Relaxed structures: NaAgF2

In NaAgF2, a fraction x of the Ag atoms was replaced by Au. Every composition used one cell of 8 atoms with 2 of these sites, and the atoms and the lattice relaxed.

NaAgF2 (P21/m), relaxed in SOGGA (VASP):
{"group": "P2_1/m", "cell": {"a": 4.633, "b": 3.246, "c": 7.043, "beta": 95.87}, "sites": [["Ag", "2e", 0.3107, 0.75, 0.885], ["F", "2e", 0.1907, 0.25, 0.1572], ["F", "2e", 0.2678, 0.25, 0.615], ["Na", "2e", 0.232, 0.75, 0.3837]]}

Na2AgAuF4 (Pm), relaxed in SOGGA (VASP):
{"group": "Pm", "cell": {"a": 4.412, "b": 3.18, "c": 8.016, "beta": 104.42}, "sites": [["Ag", "1a", 0.5878, 0, 0.1459], ["Au", "1b", 0.4162, 0.5, 0.8608], ["F", "1a", 0.103, 0, 0.1819], ["F", "1a", 0.2942, 0, 0.5987], ["F", "1b", 0.7006, 0.5, 0.3919], ["F", "1b", 0.9015, 0.5, 0.8262], ["Na", "1a", 0.7994, 0, 0.6096], ["Na", "1b", 0.1974, 0.5, 0.3849]]}

Na2AgAuF4 (Pm), relaxed in r2SCAN (our DFT code):
{"group": "Pm", "cell": {"a": 4.418, "b": 3.237, "c": 7.756, "beta": 99.25}, "sites": [["Ag", "1a", 0.643, 0, 0.1393], ["Au", "1b", 0.3626, 0.5, 0.8688], ["F", "1a", 0.1513, 0, 0.1833], ["F", "1a", 0.276, 0, 0.5968], ["F", "1b", 0.7184, 0.5, 0.3935], ["F", "1b", 0.853, 0.5, 0.8253], ["Na", "1a", 0.7789, 0, 0.6048], ["Na", "1b", 0.2168, 0.5, 0.3881]]}

NaAuF2 (P21/m), unstable to distortion according to a learned potential, relaxed in r2SCAN (our DFT code):
{"group": "P2_1/m", "cell": {"a": 4.443, "b": 3.21, "c": 8.087, "beta": 105.08}, "sites": [["Au", "2e", 0.4213, 0.75, 0.8582], ["F", "2e", 0.0962, 0.25, 0.1811], ["F", "2e", 0.296, 0.25, 0.5971], ["Na", "2e", 0.1976, 0.75, 0.3897]]}

NaAuF2 (P21/m), unstable to distortion according to a learned potential, relaxed in HISS (our DFT code) (doubtful: it relaxed to a cell whose proportions differ from the given one's by over 8%):
{"group": "P2_1/m", "cell": {"a": 4.297, "b": 3.364, "c": 8.351, "beta": 102.79}, "sites": [["Au", "2e", 0.4034, 0.75, 0.8538], ["F", "2e", 0.112, 0.25, 0.1844], ["F", "2e", 0.2891, 0.25, 0.5907], ["Na", "2e", 0.2068, 0.75, 0.3998]]}
